ZnIn2PbAs4 (I-42m)

This crystal was built from ZnIn2SnAs4 (I-42m) by replacing Sn by Pb.

The geometry is from PBEsol (VASP, 500 eV cutoff) under symmetry constraints. Values from the hybrid HSE06 (VASP), the machine-learned potential PET-OMat-S and r2SCAN (GPAW) follow a separate relaxation.

Computing times, on virtual CPUs of a shared AMD EPYC server
Method | k-points | One run
PBEsol (VASP) | 5×5×5 | not given
r2SCAN (GPAW) | 5×5×5 | 5.2 min on 4 CPUs
PBEsol0 (VASP) | 3×3×3 | not given
HSE06 (VASP) | 3×3×3 | not given
PET-OMat-S | n/a | under 1 s on 1 CPU
One run is the wall time to compute the 8-atom cell from scratch, at fixed geometry with those k-points, plus any analysis of its bands, orbitals and charges, which differs between methods. Semilocal runs correct the energies, forces and stresses of PBEsol0 (VASP) and HSE06 (VASP) for a coarse k-mesh, and a single run's time leaves them out.

Property | Method and value
Formation energy (eV/atom) | PBEsol gives −0.087, HSE06 gives −0.237, PET-OMat-S gives −0.133, r2SCAN gives −0.267
Volume per atom (Å³) | PBEsol gives 27.32, HSE06 gives 27.67, PET-OMat-S gives 28.75, r2SCAN gives 27.47
Bulk modulus (GPa) | PBEsol gives 55, PET-OMat-S gives 48, r2SCAN gives 57
Shear modulus (GPa) | PBEsol gives 26, PET-OMat-S gives 25, r2SCAN gives 29
Debye temperature from elasticity (K) | PBEsol gives 226, PET-OMat-S gives 224, r2SCAN gives 241
Highest TO phonon at Γ (cm⁻¹) | PBEsol gives 226, PET-OMat-S gives 212, r2SCAN gives 227

It has no band gap in PBEsol. It has none in HSE06 either. The hybrid PBEsol0 in the program VASP disagrees on the band gap, giving 0.40 eV.

At 0 K, PBEsol finds no imaginary vibration at the zone centre.

{"space_group": "I-42m (No. 121)", "abc_angstrom": [6.006, 6.006, 12.12], "angles": [90, 90, 90], "sites": [["Zn", "2a", 0, 0, 0], ["As", "8i", 0.2689, 0.2689, 0.3778], ["In", "4d", 0, 0.5, 0.25], ["Pb", "2b", 0, 0, 0.5]]}

Zn has 4 As at 2.46 Å; In has 4 As at 2.63 Å.